Tetragonal CoCu3 from first principles

This crystal was built from CoNi3 (P4/nmm) by replacing Ni by Mn, then replacing Mn by Cu.

The geometry is from PBEsol (VASP, 500 eV cutoff) under symmetry constraints. Single-point runs followed with the hybrid HSE06 (our DFT code).

Computing times, on virtual CPUs of a shared AMD EPYC server
Method | k-points | One run
PBEsol (VASP) | 15×15×3 | not given
r2SCAN+rVV10 (VASP) | 15×15×3 | not given
HSE06 (our DFT code) | 12×12×3 | 51 s on 12 CPUs
HISS (our DFT code) | 12×12×3 | 44 s on 12 CPUs
PBEsol+DMFT (w2dynamics) | 14×14×2 | not given
One run is the wall time to compute the 8-atom cell from scratch, at fixed geometry with those k-points, plus any analysis of its bands, orbitals and charges, which differs between methods. DMFT's k-points and times are for primitive cells, which can have fewer atoms, and one run covers its bands and all the iterations of its loop.

The anisotropy is the energy with the spins across an axis, as a mean over such directions, less that with them along it. Here that axis is the crystal's main axis of symmetry. It is the spin-orbit part alone, with no dipolar or shape energy, for a perfectly ordered crystal at 0 K, from the magnetic force theorem on a finer k-mesh than the one listed (in the first method, 26×26×5). In tests on 17 metals, PBEsol gave the measured sign for 16, but came within a factor of two for only 10. HSE06 tends to make a metal's bands too wide and its moments too large, so a GGA is often nearer to measurement. Bulk CoCu3 was computed with parallel spins. At its relaxed geometry under PBEsol, one antiparallel start ends about 125 meV per magnetic atom higher, and no other order was tried.

The crystal is tetragonal (P4/nmm). Its primitive cell in POSCAR format:
CoCu3
1.0
1.7713 0 1.7713
1.7713 0 -1.7713
0 14.165 0
Co Cu
2 6
Direct
0.5 0 0.0552
0 0.5 0.9448
0.5 0 0.3091
0 0.5 0.6909
0.5 0 0.5637
0 0.5 0.4363
0.5 0 0.8181
0 0.5 0.1819

Property | Method and value
Formation energy (eV/atom) | PBEsol gives 0.047
Spin moment per atom (μB) | PBEsol gives 0.37, HSE06 gives 0.47
Volume per atom (Å³) | PBEsol gives 11.11
Magnetocrystalline anisotropy (positive for an easy axis), in meV/atom | PBEsol gives −0.055

It has no band gap in PBEsol. It has none in HSE06 or HISS either. r2SCAN in our DFT code has no result, as it relaxes the parent to another structure. Dynamical mean-field theory (PBEsol+DMFT in w2dynamics; U = 7.3 eV and J = 0.88 eV on Co d) describes the paramagnet at 600 K. Such results depend on U and J. The paramagnet is a Fermi liquid. It has a mass enhancement of 2.1 and unscreened d moments of up to 0.8 μB.

At 0 K, PBEsol in our DFT code finds no imaginary vibration at the zone centre. In PBEsol it is unstable against its elements.